Relaxed structures: NiCu

In NiCu, every Ni atom was replaced by Al, Fe or Pt. Each began in the structure of NiCu, and the atoms and the lattice relaxed within its symmetry.

AlCu (R-3m), held on the lattice of NiCu, relaxed in PBEsol (GPAW):
{"group": "R-3m", "cell": {"a": 2.477, "c": 12.23}, "sites": [["Al", "3b", 0, 0, 0.5], ["Cu", "3a", 0, 0, 0]]}
